Relaxed structures: La2AgZn4Ge3

In La2AgZn4Ge3, one Ge atom in 9 (4-fold site) was replaced by Al, In or Sn. All runs used one cell of 30 atoms, in which the atoms and the lattice relaxed.

La2AgZn4Ge3 (C222), relaxed in r2SCAN:
{"group": "C222", "cell": {"a": 6.111, "b": 6.119, "c": 10.565}, "sites": [["Ag", "2a", 0, 0, 0], ["Ge", "2b", 0, 0.5, 0], ["Ge", "4k", 0.25, 0.25, 0.6352], ["La", "4k", 0.25, 0.25, 0.2524], ["Zn", "2c", 0, 0.5, 0.5], ["Zn", "2d", 0, 0, 0.5], ["Zn", "4k", 0.25, 0.25, 0.8686]]}

La2AgZn4Ge3 (C222), relaxed in PBEsol:
{"group": "C222", "cell": {"a": 6.04, "b": 6.046, "c": 10.496}, "sites": [["Ag", "2a", 0, 0, 0], ["Ge", "2b", 0, 0.5, 0], ["Ge", "4k", 0.25, 0.25, 0.6355], ["La", "4k", 0.25, 0.25, 0.2535], ["Zn", "2c", 0, 0.5, 0.5], ["Zn", "2d", 0, 0, 0.5], ["Zn", "4k", 0.25, 0.25, 0.8678]]}

La2AgZn4Ge3 (C222), relaxed in r2SCAN+SOC:
{"group": "C222", "cell": {"a": 6.109, "b": 6.113, "c": 10.572}, "sites": [["Ag", "2a", 0, 0, 0], ["Ge", "2b", 0, 0.5, 0], ["Ge", "4k", 0.25, 0.25, 0.6352], ["La", "4k", 0.25, 0.25, 0.2522], ["Zn", "2c", 0, 0.5, 0.5], ["Zn", "2d", 0, 0, 0.5], ["Zn", "4k", 0.25, 0.25, 0.8686]]}

Al substituting for Ge (4-fold site) in La2AgZn4Ge3 (C222), 1 in 9, relaxed in r2SCAN:
{"group": "C222", "cell": {"a": 6.097, "b": 18.266, "c": 10.653}, "sites": [["Ag", "2a", 0, 0, 0], ["Ag", "4g", 0, 0.3383, 0], ["Al", "2b", 0, 0.5, 0], ["Ge", "4g", 0, 0.1651, 0], ["Ge", "4k", 0.25, 0.25, 0.6396], ["Ge", "8l", 0.2494, 0.0846, 0.367], ["La", "4k", 0.25, 0.25, 0.2493], ["La", "8l", 0.2498, 0.0835, 0.7435], ["Zn", "2c", 0, 0.5, 0.5], ["Zn", "2d", 0, 0, 0.5], ["Zn", "4h", 0, 0.1687, 0.5], ["Zn", "4h", 0, 0.3311, 0.5], ["Zn", "4k", 0.25, 0.25, 0.8739], ["Zn", "8l", 0.25, 0.4185, 0.1354]]}

Al substituting for Ge (4-fold site) in La2AgZn4Ge3 (C222), 1 in 9, relaxed in PBEsol:
{"group": "C222", "cell": {"a": 6.022, "b": 18.059, "c": 10.582}, "sites": [["Ag", "2a", 0, 0, 0], ["Ag", "4g", 0, 0.3383, 0], ["Al", "2b", 0, 0.5, 0], ["Ge", "4g", 0, 0.1645, 0], ["Ge", "4k", 0.25, 0.25, 0.6407], ["Ge", "8l", 0.2496, 0.0847, 0.3669], ["La", "4k", 0.25, 0.25, 0.2501], ["La", "8l", 0.2495, 0.0835, 0.7421], ["Zn", "2c", 0, 0.5, 0.5], ["Zn", "2d", 0, 0, 0.5], ["Zn", "4h", 0, 0.1691, 0.5], ["Zn", "4h", 0, 0.3307, 0.5], ["Zn", "4k", 0.25, 0.25, 0.8736], ["Zn", "8l", 0.2498, 0.0815, 0.1366]]}

Al substituting for Ge (4-fold site) in La2AgZn4Ge3 (C222), 1 in 9, relaxed in r2SCAN+SOC:
{"group": "C222", "cell": {"a": 6.094, "b": 18.26, "c": 10.655}, "sites": [["Ag", "2a", 0, 0, 0], ["Ag", "4g", 0, 0.3383, 0], ["Al", "2b", 0, 0.5, 0], ["Ge", "4g", 0, 0.1653, 0], ["Ge", "4k", 0.25, 0.25, 0.6397], ["Ge", "8l", 0.2495, 0.0847, 0.367], ["La", "4k", 0.25, 0.25, 0.2491], ["La", "8l", 0.2498, 0.0835, 0.7434], ["Zn", "2c", 0, 0.5, 0.5], ["Zn", "2d", 0, 0, 0.5], ["Zn", "4h", 0, 0.1687, 0.5], ["Zn", "4h", 0, 0.331, 0.5], ["Zn", "4k", 0.25, 0.25, 0.8739], ["Zn", "8l", 0.25, 0.0816, 0.1354]]}

In substituting for Ge (4-fold site) in La2AgZn4Ge3 (C222), 1 in 9, relaxed in r2SCAN:
{"group": "C222", "cell": {"a": 6.118, "b": 18.361, "c": 10.674}, "sites": [["Ag", "2a", 0, 0, 0], ["Ag", "4g", 0, 0.3357, 0], ["Ge", "4g", 0, 0.1675, 0], ["Ge", "4k", 0.25, 0.25, 0.6383], ["Ge", "8l", 0.2493, 0.0846, 0.3679], ["In", "2b", 0, 0.5, 0], ["La", "4k", 0.25, 0.25, 0.2519], ["La", "8l", 0.2492, 0.4164, 0.7419], ["Zn", "2c", 0, 0.5, 0.5], ["Zn", "2d", 0, 0, 0.5], ["Zn", "4h", 0, 0.1684, 0.5], ["Zn", "4h", 0, 0.3311, 0.5], ["Zn", "4k", 0.25, 0.25, 0.871], ["Zn", "8l", 0.2407, 0.0854, 0.1371]]}

In substituting for Ge (4-fold site) in La2AgZn4Ge3 (C222), 1 in 9, relaxed in PBEsol:
{"group": "C222", "cell": {"a": 6.043, "b": 18.145, "c": 10.605}, "sites": [["Ag", "2a", 0, 0, 0], ["Ag", "4g", 0, 0.3355, 0], ["Ge", "4g", 0, 0.1674, 0], ["Ge", "4k", 0.25, 0.25, 0.6388], ["Ge", "8l", 0.2495, 0.0845, 0.3675], ["In", "2b", 0, 0.5, 0], ["La", "4k", 0.25, 0.25, 0.2528], ["La", "8l", 0.2494, 0.4163, 0.7409], ["Zn", "2c", 0, 0.5, 0.5], ["Zn", "2d", 0, 0, 0.5], ["Zn", "4h", 0, 0.1686, 0.5], ["Zn", "4h", 0, 0.331, 0.5], ["Zn", "4k", 0.25, 0.25, 0.87], ["Zn", "8l", 0.2404, 0.0855, 0.1378]]}

In substituting for Ge (4-fold site) in La2AgZn4Ge3 (C222), 1 in 9, relaxed in r2SCAN+SOC:
{"group": "C222", "cell": {"a": 6.114, "b": 18.352, "c": 10.679}, "sites": [["Ag", "2a", 0, 0, 0], ["Ag", "4g", 0, 0.3356, 0], ["Ge", "4g", 0, 0.1676, 0], ["Ge", "4k", 0.25, 0.25, 0.6382], ["Ge", "8l", 0.2494, 0.0846, 0.3678], ["In", "2b", 0, 0.5, 0], ["La", "4k", 0.25, 0.25, 0.2518], ["La", "8l", 0.2492, 0.4164, 0.7419], ["Zn", "2c", 0, 0.5, 0.5], ["Zn", "2d", 0, 0, 0.5], ["Zn", "4h", 0, 0.1685, 0.5], ["Zn", "4h", 0, 0.3311, 0.5], ["Zn", "4k", 0.25, 0.25, 0.8708], ["Zn", "8l", 0.2407, 0.0854, 0.1371]]}

Sn substituting for Ge (4-fold site) in La2AgZn4Ge3 (C222), 1 in 9, relaxed in r2SCAN:
{"group": "C222", "cell": {"a": 6.134, "b": 18.389, "c": 10.633}, "sites": [["Ag", "2a", 0, 0, 0], ["Ag", "4g", 0, 0.3351, 0], ["Ge", "4g", 0, 0.1676, 0], ["Ge", "4k", 0.25, 0.25, 0.6372], ["Ge", "8l", 0.2498, 0.0841, 0.3677], ["La", "4k", 0.25, 0.25, 0.2521], ["La", "8l", 0.2492, 0.4162, 0.7429], ["Sn", "2b", 0, 0.5, 0], ["Zn", "2c", 0, 0.5, 0.5], ["Zn", "2d", 0, 0, 0.5], ["Zn", "4h", 0, 0.1681, 0.5], ["Zn", "4h", 0, 0.3315, 0.5], ["Zn", "4k", 0.25, 0.25, 0.8705], ["Zn", "8l", 0.2382, 0.0864, 0.1368]]}

Sn substituting for Ge (4-fold site) in La2AgZn4Ge3 (C222), 1 in 9, relaxed in PBEsol:
{"group": "C222", "cell": {"a": 6.056, "b": 18.158, "c": 10.579}, "sites": [["Ag", "2a", 0, 0, 0], ["Ag", "4g", 0, 0.3348, 0], ["Ge", "4g", 0, 0.1678, 0], ["Ge", "4k", 0.25, 0.25, 0.6374], ["Ge", "8l", 0.2499, 0.084, 0.3674], ["La", "4k", 0.25, 0.25, 0.2537], ["La", "8l", 0.2492, 0.4163, 0.742], ["Sn", "2b", 0, 0.5, 0], ["Zn", "2c", 0, 0.5, 0.5], ["Zn", "2d", 0, 0, 0.5], ["Zn", "4h", 0, 0.168, 0.5], ["Zn", "4h", 0, 0.3316, 0.5], ["Zn", "4k", 0.25, 0.25, 0.8689], ["Zn", "8l", 0.2378, 0.0865, 0.1377]]}

Sn substituting for Ge (4-fold site) in La2AgZn4Ge3 (C222), 1 in 9, relaxed in r2SCAN+SOC:
{"group": "C222", "cell": {"a": 6.13, "b": 18.383, "c": 10.637}, "sites": [["Ag", "2a", 0, 0, 0], ["Ag", "4g", 0, 0.335, 0], ["Ge", "4g", 0, 0.1675, 0], ["Ge", "4k", 0.25, 0.25, 0.6372], ["Ge", "8l", 0.2498, 0.0841, 0.3677], ["La", "4k", 0.25, 0.25, 0.252], ["La", "8l", 0.2492, 0.4161, 0.743], ["Sn", "2b", 0, 0.5, 0], ["Zn", "2c", 0, 0.5, 0.5], ["Zn", "2d", 0, 0, 0.5], ["Zn", "4h", 0, 0.1681, 0.5], ["Zn", "4h", 0, 0.3315, 0.5], ["Zn", "4k", 0.25, 0.25, 0.8705], ["Zn", "8l", 0.2382, 0.0864, 0.1368]]}
